Relaxed structures: YB6

One point defect at a time was put into YB6: B vacancy; B interstitial; N interstitial. The perfect cell has 28 atoms. Its lattice was held, and the atoms relaxed.

A neutral N interstitial in YB6 (Pm-3m), 28-atom cell, relaxed in r2SCAN (VASP):
{"group": "R3m", "cell": {"a": 11.568, "c": 7.084}, "sites": [["B", "9b", 0.0568, 0.1136, 0.6054], ["B", "9b", 0.0812, 0.5406, 0.3847], ["B", "9b", 0.1001, 0.0501, 0.4095], ["B", "9b", 0.2199, 0.4398, 0.9316], ["B", "18c", 0.0456, 0.4491, 0.5898], ["B", "18c", 0.1209, 0.3952, 0.7278], ["N", "3a", 0, 0, 0.7442], ["Y", "3a", 0, 0, 0.0588], ["Y", "9b", 0.0071, 0.5036, 0.9828]]}

A neutral N interstitial in YB6 (Pm-3m), 28-atom cell, relaxed in PBEsol (VASP):
{"group": "R3m", "cell": {"a": 11.532, "c": 7.062}, "sites": [["B", "9b", 0.0567, 0.1134, 0.606], ["B", "9b", 0.0807, 0.5404, 0.3841], ["B", "9b", 0.1, 0.05, 0.4097], ["B", "9b", 0.22, 0.4399, 0.9322], ["B", "18c", 0.0454, 0.4489, 0.5894], ["B", "18c", 0.1214, 0.3961, 0.7279], ["N", "3a", 0, 0, 0.7463], ["Y", "3a", 0, 0, 0.0616], ["Y", "9b", 0.01, 0.505, 0.9811]]}
